Computed properties of HfZrCo2Zn (Imm2)

The starting structure is a calculated one from the Open Quantum Materials Database.

r2SCAN: meta-GGA DFT (our DFT code), gave the structure
HSE06: hybrid DFT (our DFT code), relaxed for itself
PBEsol: plane-wave DFT (our DFT code), relaxed for itself
MACE-MPA-0: machine-learned potential, relaxed for itself

Computing times, on virtual CPUs of a shared AMD EPYC server
Method | k-points | One run
r2SCAN (our DFT code) | 11×11×11 | 2.4 min on 1 CPU
r2SCAN (GPAW) | 11×11×11 | not given
PBEsol (our DFT code) | 11×11×11 | 1.7 min on 1 CPU
revTPSS (VASP) | 11×11×11 | not given
OFR2 (VASP) | 11×11×11 | not given
HSE06 (our DFT code) | 9×9×9 | 72 s on 8 CPUs
HSE12s (our DFT code) | 9×9×9 | 98 s on 8 CPUs
MACE-MPA-0 | n/a | under 1 s on 1 CPU
PBEsol+DMFT (w2dynamics) | 10×10×10 | not given
One run is the wall time to compute the 5-atom cell from scratch, at fixed geometry with those k-points, plus any analysis of its bands, orbitals and charges, which differs between methods. DMFT's k-points and times are for primitive cells, which can have fewer atoms, and one run covers its bands and all the iterations of its loop.

The properties listed below are for a state with no moment on Co. HSE06 tends to make a metal's bands too wide and its moments too large, so a GGA is often nearer to measurement. The density of states is a broadened average over interpolated bands, and can be 20% or more from the value at the Fermi level itself. The k-mesh alone can make changes of about 3% in the density of states, so its trend here is hardly resolved.

Formation energy (eV/atom): r2SCAN gives −0.268, HSE06 gives −0.080, PBEsol gives −0.382, MACE-MPA-0 gives −0.363
Volume per atom (Å³): r2SCAN gives 15.41, HSE06 gives 15.38, PBEsol gives 15.11, MACE-MPA-0 gives 15.71
Bulk modulus (GPa): HSE06 gives 157, PBEsol gives 162, MACE-MPA-0 gives 144
Density of states at E_F (states/eV per atom): r2SCAN gives 0.84, HSE06 gives 0.53, PBEsol gives 0.88
Shear modulus (GPa): HSE06 gives 40, PBEsol gives 49, MACE-MPA-0 gives 44
Debye temperature from elasticity (K): HSE06 gives 275, PBEsol gives 300, MACE-MPA-0 gives 288

It has no band gap in r2SCAN. It has none in HSE06 or HSE12s either. Dynamical mean-field theory (PBEsol+DMFT in w2dynamics; U = 7.3 eV and J = 0.88 eV on Co d) describes the paramagnet at 600 K. Such results depend on U and J. The paramagnet is a Fermi liquid. It has a mass enhancement of 1.2 and no large unscreened d moment.

At 0 K, r2SCAN finds no imaginary vibration at the zone centre.

The crystal is orthorhombic (Imm2). Its primitive cell in extended XYZ format, in Å:
5
Lattice="2.5891 -2.0204 -3.6821 -2.5891 2.0204 -3.6821 2.5891 2.0204 3.6821" pbc="T T T"
Co 1.435 0 -2.174
Co 1.155 2.02 1.508
Zn 0 2.02 -2.155
Zr 0 0 -4.313
Hf 0 0 -0.001